MgZn2Se3 (Pmn21)

MgZn2Se3 was built from MgZn2S3 (Pmn21; itself made from ZnS by substitution) by replacing S by Se.

Method
Structure relaxed by r2SCAN in our DFT code. Also run on that structure: the hybrid HSE06 (VASP).

Computing times, on virtual CPUs of a shared AMD EPYC server
Method | k-points | One run
r2SCAN (our DFT code) | 6×2×4 | 78 s on 1 CPU
r2SCAN+D4 (our DFT code) | 6×2×4 | 1.8 min on 2 CPUs
HLE17 (VASP) | 6×2×4 | not given
DD-PBE0 (VASP) | 4×1×3 | not given
HSE06 (VASP) | 4×1×3 | not given
One run is the wall time to compute the 12-atom cell from scratch, at fixed geometry with those k-points, plus any analysis of its bands, orbitals and charges, which differs between methods. One run of DD-PBE0 (VASP) leaves out the run for its permittivity.

For the thermal conductivity, force constants were fitted to randomly displaced supercells, with k-meshes of their own, for the phonons' Boltzmann equation with three-phonon, four-phonon and isotope scattering. The crystal is perfect, ordered and at its 0 K volume, and conduction and scattering by electrons are left out. With r2SCAN or PBEsol, half of about 90 measured crystals came within a fifth and nine in ten within a factor of 2, not counting the softest and most anharmonic, for which no value is given. A random alloy can conduct several times less than an ordered one, and tens of times less if its masses differ widely. A learned potential lacks long-range dipole forces, and is typically 10 to 25% from DFT.

Structure
data_MgZn2Se3
_symmetry_space_group_name_H-M 'Pmn21'
_symmetry_Int_Tables_number 31
_cell_length_a 4.066
_cell_length_b 12.266
_cell_length_c 5.744
_cell_angle_alpha 90
_cell_angle_beta 90
_cell_angle_gamma 90
loop_
_atom_site_label
_atom_site_fract_x
_atom_site_fract_y
_atom_site_fract_z
Mg1 0 0.0884 0.0022
Se1 0 0.259 0.7421
Se2 0 0.9102 0.7677
Se3 0 0.5815 0.7423
Zn1 0 0.7418 0.999
Zn2 0 0.42 0.9967

Stability
At 0 K, r2SCAN finds no imaginary vibration at the zone centre.

Properties
Property | Method and value
Band gap (eV) | r2SCAN gives 2.21, HSE06 gives 2.71
Formation energy (eV/atom) | r2SCAN gives −1.043
Volume per atom (Å³) | r2SCAN gives 23.87
Mean lattice thermal conductivity at 300 K (W/(m K)) | r2SCAN gives 12.1

In r2SCAN the gap is direct; the valence edge is mainly Se p; the conduction edge is mainly Zn s and Se s. Local-orbital PBEsol in the program CP2K disagrees on the band gap, giving 1.41 eV.